PtIrCuAl (P4mm)

This crystal was modelled from RuIrCuAl (P4mm; itself made from RuAl by substitution) by replacing Ru by Pt.

We optimised the atoms and lattice with plane-wave PBEsol, keeping the symmetry. For comparison we relaxed it with the machine-learned potential PET-OMat-S.

Computing times, on virtual CPUs of a shared Intel Xeon (Granite Rapids) server
Method | k-points | One run
PBEsol | 12×12×6 | 39 s on 1 CPU
r2SCAN | 12×12×6 | 63 s on 1 CPU
PET-OMat-S | n/a | under 1 s on 1 CPU
One run is the wall time to compute the 4-atom cell from scratch, at fixed geometry with those k-points, plus any analysis of its bands, orbitals and charges, which differs between methods.

A machine-learned potential finds that this structure, once disturbed, distorts and gains at least 92 meV per atom. The density of states is a broadened average over interpolated bands, and can be 20% or more from the value at the Fermi level itself. The Fermi velocity is from interpolated bands, which at times puts it 10 to 20% too low.

data_PtIrCuAl
_symmetry_space_group_name_H-M 'P4mm'
_symmetry_Int_Tables_number 99
_cell_length_a 3.031
_cell_length_b 3.031
_cell_length_c 5.889
_cell_angle_alpha 90
_cell_angle_beta 90
_cell_angle_gamma 90
loop_
_atom_site_label
_atom_site_fract_x
_atom_site_fract_y
_atom_site_fract_z
Al1 0 0 0.5155
Cu1 0.5 0.5 0.7395
Pt1 0.5 0.5 0.2761
Ir1 0 0 0.9689

Formation energy (eV/atom): PBEsol gives −0.240, PET-OMat-S gives −0.251
Volume per atom (Å³): PBEsol gives 13.53, PET-OMat-S gives 13.96
Density of states at E_F (states/eV per atom): PBEsol gives 0.70
Highest phonon at Γ (cm⁻¹): PBEsol gives 310, PET-OMat-S gives 297
Mean Fermi velocity (10⁵ m/s): PBEsol gives 3.2

It has no band gap in PBEsol, and the states at the Fermi level are mainly Ir d and Pt d.

At 0 K, PBEsol finds no imaginary vibration at the zone centre, though PET-OMat-S finds it unstable against strain.